Relaxed structures: Ba2Zn2PAsO

Films of Ba2Zn2PAsO with (010) faces were cut to different thicknesses. Each has the bulk's composition, and bare surfaces. Indices refer to the conventional cell of the ordered crystal (Cm). The in-plane lattice was held at the bulk's, and all atoms relaxed.

Ba2Zn2PAsO (Cm), relaxed in r2SCAN (VASP):
{"group": "Cm", "cell": {"a": 12.14, "b": 4.074, "c": 7.426, "beta": 122.42}, "sites": [["As", "2a", 0.3572, 0, 0.5611], ["Ba", "2a", 0.0017, 0, 0.0018], ["Ba", "2a", 0.0927, 0, 0.5778], ["O", "2a", 0.0456, 0.5, 0.2848], ["P", "2a", 0.2403, 0.5, 0.0243], ["Zn", "2a", 0.2388, 0.5, 0.3623], ["Zn", "2a", 0.3519, 0, 0.1991]]}

The (010) surface of Ba2Zn2PAsO (Cm), 4.0 Å film, relaxed in r2SCAN (VASP):
14
Lattice="10.289 -0.0173 0 -0.6507 7.3981 0 0 0 15.018" pbc="T T F"
As 8.666 2.197 6.389
Zn 8.616 4.624 6.611
Ba 6.256 0.085 6.668
Ba 4.542 3.722 6.72
P 2.272 1.582 6.772
O 0.024 5.628 6.861
Zn 1.71 6.645 6.86
O 5.494 1.921 8.157
Zn 7.18 2.938 8.158
P 7.091 5.272 8.246
Ba 10.012 0.014 8.298
Ba 0.786 3.792 8.35
Zn 3.796 0.934 8.407
As 3.196 5.904 8.629

The (010) surface of Ba2Zn2PAsO (Cm), 4.0 Å film, relaxed in PBEsol (Quantum ESPRESSO):
14
Lattice="10.1602 -0.0055 0 -0.6342 7.3131 0 0 0 15.018" pbc="T T F"
As 8.586 2.162 6.384
Zn 8.499 4.588 6.596
Ba 6.167 0.091 6.654
Ba 4.49 3.684 6.707
P 2.221 1.583 6.778
O 0.033 5.565 6.836
Zn 1.714 6.567 6.854
O 5.431 1.905 8.182
Zn 7.112 2.908 8.164
P 6.984 5.237 8.24
Ba 9.887 0.024 8.311
Zn 3.736 0.934 8.422
Ba 0.77 3.75 8.364
As 3.189 5.822 8.634

The (010) surface of Ba2Zn2PAsO (Cm), 6.1 Å film, relaxed in r2SCAN (VASP):
21
Lattice="10.289 -0.0173 0 -0.6507 7.3981 0 0 0 17.036" pbc="T T F"
As 8.229 2.446 6.203
P 2.772 1.348 6.296
Ba 5.978 0.183 6.576
Ba 4.932 3.583 6.558
Zn 8.582 4.716 6.795
Zn 1.621 6.578 6.752
O -0.027 5.644 6.985
Ba 10.022 0.143 8.518
Zn 3.437 1.119 8.518
O 5.479 1.905 8.518
Zn 7.472 2.723 8.518
Ba 0.848 3.692 8.518
P 6.993 5.445 8.518
As 3.3 5.716 8.518
O -0.027 5.644 10.051
Zn 8.582 4.716 10.241
Zn 1.621 6.578 10.284
Ba 5.978 0.183 10.46
Ba 4.932 3.583 10.478
P 2.772 1.348 10.74
As 8.229 2.446 10.833

The (010) surface of Ba2Zn2PAsO (Cm), 6.1 Å film, relaxed in PBEsol (Quantum ESPRESSO):
21
Lattice="10.1602 -0.0055 0 -0.6342 7.3131 0 0 0 17.036" pbc="T T F"
As 8.149 2.401 6.201
P 2.734 1.363 6.294
Ba 5.892 0.186 6.58
Ba 4.889 3.551 6.567
Zn 8.461 4.669 6.809
Zn 1.615 6.51 6.754
O -0.024 5.579 6.982
Ba 9.88 0.155 8.518
Zn 3.379 1.112 8.518
O 5.417 1.889 8.518
Zn 7.403 2.689 8.518
Ba 0.856 3.646 8.518
P 6.876 5.384 8.518
As 3.288 5.668 8.518
O -0.024 5.579 10.054
Zn 8.461 4.669 10.228
Zn 1.615 6.51 10.282
Ba 5.892 0.186 10.456
Ba 4.889 3.551 10.469
P 2.734 1.363 10.742
As 8.149 2.401 10.835

The (010) surface of Ba2Zn2PAsO (Cm), 8.1 Å film, relaxed in r2SCAN (VASP):
28
Lattice="10.289 -0.0173 0 -0.6507 7.3981 0 0 0 19.054" pbc="T T F"
As 8.258 2.362 6.301
P 2.688 1.456 6.444
Ba 4.922 3.599 6.679
Zn 8.558 4.687 6.692
Zn 1.662 6.617 6.67
Ba 6.006 0.186 6.773
O -0.012 5.628 6.833
Ba 0.8 3.663 8.235
Ba 10.133 0.091 8.342
P 7.069 5.348 8.452
As 3.219 5.806 8.451
Zn 3.512 1.134 8.644
Zn 7.382 2.744 8.595
O 5.447 1.934 8.657
Zn 8.331 4.825 10.41
O -0.023 5.642 10.397
Zn 1.912 6.452 10.459
P 2.25 1.658 10.602
As 8.689 2.099 10.603
Ba 4.663 3.798 10.713
Ba 5.619 7.354 10.819
O 5.457 1.921 12.221
Ba 0.536 3.894 12.281
Zn 3.738 0.997 12.362
Zn 7.132 2.91 12.384
Ba -0.548 7.307 12.375
P 7.507 5.147 12.61
As 2.788 6.07 12.754

The (010) surface of Ba2Zn2PAsO (Cm), 8.1 Å film, relaxed in PBEsol (Quantum ESPRESSO):
28
Lattice="10.1602 -0.0055 0 -0.6342 7.3131 0 0 0 19.054" pbc="T T F"
As 8.166 2.323 6.316
P 2.649 1.464 6.458
Ba 4.869 3.566 6.691
Zn 8.448 4.647 6.701
Zn 1.665 6.538 6.67
Ba 5.924 0.189 6.781
O -0.001 5.561 6.821
Ba 0.793 3.623 8.267
Ba 10.007 0.102 8.353
P 6.959 5.304 8.453
As 3.208 5.735 8.456
Zn 7.296 2.732 8.605
Zn 3.456 1.123 8.654
O 5.38 1.914 8.681
Zn 8.219 4.777 10.4
O -0.017 5.573 10.373
Zn 1.899 6.391 10.449
P 2.196 1.65 10.601
As 8.606 2.075 10.598
Ba 4.61 3.761 10.701
Ba 5.556 7.277 10.787
O 5.396 1.902 12.233
Ba 0.527 3.849 12.273
Zn 3.685 0.994 12.353
Zn 7.062 2.878 12.384
Ba -0.528 7.226 12.363
P 7.412 5.117 12.596
As 2.769 5.982 12.738

The (010) surface of Ba2Zn2PAsO (Cm), 10.1 Å film, relaxed in r2SCAN (VASP):
35
Lattice="10.289 -0.0173 0 -0.6507 7.3981 0 0 0 21.072" pbc="T T F"
As 8.24 2.419 6.174
P 2.696 1.406 6.336
Ba 6.013 0.18 6.646
Ba 4.893 3.597 6.603
Zn 8.562 4.71 6.72
Zn 1.656 6.583 6.684
O -0.012 5.622 6.939
Ba 0.783 3.673 8.378
Ba 10.149 0.078 8.467
Zn 3.466 1.072 8.519
O 5.471 1.903 8.538
Zn 7.438 2.799 8.459
P 7.068 5.386 8.486
As 3.22 5.775 8.482
Ba 6.07 0.118 10.536
P 2.352 1.511 10.536
As 8.63 2.298 10.536
Ba 4.898 3.663 10.536
Zn 8.391 4.873 10.536
O -0.069 5.712 10.536
Zn 1.81 6.416 10.536
O 5.471 1.903 12.534
Ba 10.149 0.078 12.605
Zn 3.466 1.072 12.553
Zn 7.438 2.799 12.613
P 7.068 5.386 12.586
As 3.22 5.775 12.59
Ba 0.783 3.673 12.694
O -0.012 5.622 14.133
Ba 6.013 0.18 14.427
Zn 8.562 4.71 14.352
Zn 1.656 6.583 14.388
Ba 4.893 3.597 14.469
P 2.696 1.406 14.736
As 8.24 2.419 14.898

The (010) surface of Ba2Zn2PAsO (Cm), 10.1 Å film, relaxed in PBEsol (Quantum ESPRESSO):
35
Lattice="10.1602 -0.0055 0 -0.6342 7.3131 0 0 0 21.072" pbc="T T F"
As 8.151 2.376 6.185
P 2.657 1.422 6.35
Ba 4.848 3.568 6.619
Ba 5.929 0.178 6.66
Zn 8.448 4.669 6.729
Zn 1.65 6.517 6.694
O -0.003 5.556 6.934
Ba 0.782 3.623 8.394
Ba 10.018 0.085 8.488
Zn 3.42 1.069 8.531
Zn 7.355 2.772 8.468
P 6.961 5.332 8.497
As 3.204 5.713 8.497
O 5.407 1.885 8.55
Ba 5.996 0.116 10.536
P 2.299 1.52 10.536
As 8.55 2.264 10.536
Ba 4.845 3.627 10.536
Zn 8.276 4.817 10.536
O -0.071 5.655 10.536
Zn 1.801 6.356 10.536
Zn 3.42 1.069 12.541
O 5.407 1.885 12.522
Ba 10.018 0.085 12.584
Zn 7.355 2.772 12.604
P 6.961 5.332 12.575
As 3.204 5.713 12.575
Ba 0.782 3.623 12.678
O -0.003 5.556 14.138
Zn 8.448 4.669 14.343
Ba 5.929 0.178 14.412
Zn 1.65 6.517 14.378
Ba 4.848 3.568 14.453
P 2.657 1.422 14.722
As 8.151 2.376 14.887
